Relaxed structures: Sc2Pt3Si2

Biaxial strain was applied to Sc2Pt3Si2 in the (010) plane. Positive strain is tensile. The atoms and the rest of the lattice relaxed, so that the only stress is the imposed one.

Sc2Pt3Si2 (Pbam), +0.75% biaxial strain in the (010) plane, relaxed in PBE (VASP):
{"group": "Pbam", "cell": {"a": 6.463, "b": 8.697, "c": 4.098}, "sites": [["Pt", "2a", 0, 0, 0], ["Pt", "4h", 0.1909, 0.4138, 0.5], ["Sc", "4g", 0.1107, 0.67, 0], ["Si", "4h", 0.0742, 0.1502, 0.5]]}

Sc2Pt3Si2 (Pbam), +1.5% biaxial strain in the (010) plane, relaxed in PBE (VASP):
{"group": "Pbam", "cell": {"a": 6.511, "b": 8.654, "c": 4.128}, "sites": [["Pt", "2a", 0, 0, 0], ["Pt", "4h", 0.191, 0.4145, 0.5], ["Sc", "4g", 0.1119, 0.67, 0], ["Si", "4h", 0.0734, 0.1502, 0.5]]}

Sc2Pt3Si2 (Pbam), +2.25% biaxial strain in the (010) plane, relaxed in PBE (VASP):
{"group": "Pbam", "cell": {"a": 6.559, "b": 8.611, "c": 4.159}, "sites": [["Pt", "2a", 0, 0, 0], ["Pt", "4h", 0.1913, 0.4153, 0.5], ["Sc", "4g", 0.1132, 0.67, 0], ["Si", "4h", 0.0727, 0.1502, 0.5]]}

Sc2Pt3Si2 (Pbam), +2.25% biaxial strain in the (010) plane, other dimensions held, relaxed in PBE (VASP):
{"group": "Pbam", "cell": {"a": 6.559, "b": 8.742, "c": 4.159}, "sites": [["Pt", "2a", 0, 0, 0], ["Pt", "4h", 0.191, 0.4134, 0.5], ["Sc", "4g", 0.1112, 0.6701, 0], ["Si", "4h", 0.0733, 0.1492, 0.5]]}
